Relaxed structures: B2PAs

In B2PAs, every P atom was replaced by N or Sb. Each began in the structure of B2PAs, and the atoms and the lattice relaxed within its symmetry.

B2PAs (P-4m2), relaxed in LDA (SIESTA):
{"group": "P-4m2", "cell": {"a": 3.282, "c": 4.647}, "sites": [["As", "1b", 0.5, 0.5, 0], ["B", "2g", 0, 0.5, 0.7369], ["P", "1d", 0, 0, 0.5]]}

B2SbAs (P-4m2), relaxed in LDA (SIESTA):
{"group": "P-4m2", "cell": {"a": 3.533, "c": 5.014}, "sites": [["As", "1b", 0.5, 0.5, 0], ["B", "2g", 0, 0.5, 0.7693], ["Sb", "1d", 0, 0, 0.5]]}
